Relaxed structures: Fe2NiSi

Hydrostatic pressure was applied to Fe2NiSi. The atoms and the lattice relaxed at each pressure.

Fe2NiSi (F-43m), at 5 GPa, spin-polarized, relaxed in PBEsol (VASP):
{"group": "F-43m", "cell": {"a": 5.524}, "sites": [["Fe", "4a", 0, 0, 0], ["Fe", "4d", 0.25, 0.25, 0.75], ["Ni", "4b", 0, 0, 0.5], ["Si", "4c", 0.25, 0.25, 0.25]]}

Fe2NiSi (F-43m), at 10 GPa, spin-polarized, relaxed in PBEsol (VASP):
{"group": "F-43m", "cell": {"a": 5.488}, "sites": [["Fe", "4a", 0, 0, 0], ["Fe", "4d", 0.25, 0.25, 0.75], ["Ni", "4b", 0, 0, 0.5], ["Si", "4c", 0.25, 0.25, 0.25]]}

Fe2NiSi (F-43m), at 15 GPa, spin-polarized, relaxed in PBEsol (VASP):
{"group": "F-43m", "cell": {"a": 5.455}, "sites": [["Fe", "4a", 0, 0, 0], ["Fe", "4d", 0.25, 0.25, 0.75], ["Ni", "4b", 0, 0, 0.5], ["Si", "4c", 0.25, 0.25, 0.25]]}

Fe2NiSi (F-43m), at 20 GPa, spin-polarized, relaxed in PBEsol (VASP):
{"group": "F-43m", "cell": {"a": 5.424}, "sites": [["Fe", "4a", 0, 0, 0], ["Fe", "4d", 0.25, 0.25, 0.75], ["Ni", "4b", 0, 0, 0.5], ["Si", "4c", 0.25, 0.25, 0.25]]}
